Orthorhombic NiPtAgCuTi4 from first principles

This crystal was modelled from Pt2AgCuAl4 (Pmm2; itself made from CuAl3 by substitution) by replacing 50% of the Pt by Ni in an ordered pattern, then replacing Al by Ti.

VASP relaxed the cell in r2SCAN, with PBE PAW potentials (Ti_sv, Ni, Cu, Ag, Pt), a 500 eV cutoff, Gaussian smearing of 0.1 eV. A copy was also relaxed with PBEsol (VASP) and SOGGA (VASP).

Computing times, on virtual CPUs of a shared Intel Xeon server
Method | k-points | One run
r2SCAN (VASP) | 9×9×5 | 7.6 min on 16 CPUs
PBEsol (VASP) | 9×9×5 | 4.3 min on 8 CPUs
SOGGA (VASP) | 9×9×5 | 7 min on 8 CPUs
One run is the wall time to compute the 8-atom cell from scratch, at fixed geometry with those k-points, plus any analysis of its bands, orbitals and charges, which differs between methods.

r2SCAN tends to overstate a metal's moments. SOGGA is a GGA for solids, which keeps the gradient expansion to second order. The density of states is a broadened average over interpolated bands, and can be 20% or more from the value at the Fermi level itself. The spins were started parallel, and another order may lie lower.

data_NiPtAgCuTi4
_symmetry_space_group_name_H-M 'Pmm2'
_symmetry_Int_Tables_number 25
_cell_length_a 3.826
_cell_length_b 3.956
_cell_length_c 7.964
_cell_angle_alpha 90
_cell_angle_beta 90
_cell_angle_gamma 90
loop_
_atom_site_label
_atom_site_fract_x
_atom_site_fract_y
_atom_site_fract_z
Ti1 0 0.5 0.7314
Ti2 0.5 0.5 0.9797
Ti3 0.5 0 0.274
Ti4 0 0.5 0.2599
Cu1 0 0 0.5115
Ag1 0 0 0.9898
Ni1 0.5 0 0.7457
Pt1 0.5 0.5 0.5079

Method | Formation energy (eV/atom) | Spin moment per atom (μB) | Volume per atom (Å³) | Density of states at E_F (states/eV per atom)
r2SCAN | −0.235 | 0.41 | 15.07 | 0.94
PBEsol | −0.239 | 0.05 | 14.53 | 1.13
SOGGA | −0.232 | 0.04 | 14.42 | 1.13

It has no band gap in r2SCAN, and the states at the Fermi level are mainly Ti d. The machine-learned potential SevenNet-l3i5 has no result, as it relaxes the crystal to another structure.